PbZnSSe (P63mc)

PbZnSSe was modelled from PbCdSSe (P63mc; itself made from InSe by substitution) by replacing Cd by Zn.

We optimised the atoms and lattice with plane-wave rev-vdW-DF2 in VASP, keeping the symmetry. We then ran the hybrid HSE06@PBE (GPAW) and r2SCAN (VASP) on the result.

Computing times, on virtual CPUs of a shared server
Method | k-points | One run
rev-vdW-DF2 (VASP) | 8×8×2 | not given
r2SCAN (VASP) | 8×8×2 | not given
HSE06@PBE (GPAW) | 4×4×1 | 92 s on 2 CPUs
One run is the wall time to compute the 8-atom cell from scratch, at fixed geometry with those k-points, plus any analysis of its bands, orbitals and charges, which differs between methods.

Spin-orbit coupling is left out of the properties listed below, though the crystal holds Pb. The formation energy's elemental references include the S8 molecule. In rev-vdW-DF2, the valence edge lies off the points of symmetry and was only roughly located, which at times puts the hole mass 10% or more off.

data_PbZnSSe
_symmetry_space_group_name_H-M 'P63mc'
_symmetry_Int_Tables_number 186
_cell_length_a 3.936
_cell_length_b 3.936
_cell_length_c 15.284
_cell_angle_alpha 90
_cell_angle_beta 90
_cell_angle_gamma 120
loop_
_atom_site_label
_atom_site_fract_x
_atom_site_fract_y
_atom_site_fract_z
S1 0.6667 0.3333 0.3549
Se1 0.6667 0.3333 0.0672
Zn1 0.3333 0.6667 0.401
Pb1 0.3333 0.6667 0.1769

Zn has 3 S at 2.38 and 1 Se at 2.54 Å; Pb has 3 Se at 2.82 Å.

Property | rev-vdW-DF2 | HSE06@PBE | r2SCAN
Band gap (eV) | 0.57 | 1.17 | 0.91
Formation energy (eV/atom) | −0.568 | n/a | n/a
Volume per atom (Å³) | 25.63 | n/a | n/a
Harmonic-mean electron mass (m_e) | 0.293 | n/a | 0.315
Harmonic-mean hole mass (m_e) | 0.51 | n/a | 0.52

In rev-vdW-DF2 the gap is indirect; the valence edge is mainly Se p and S p.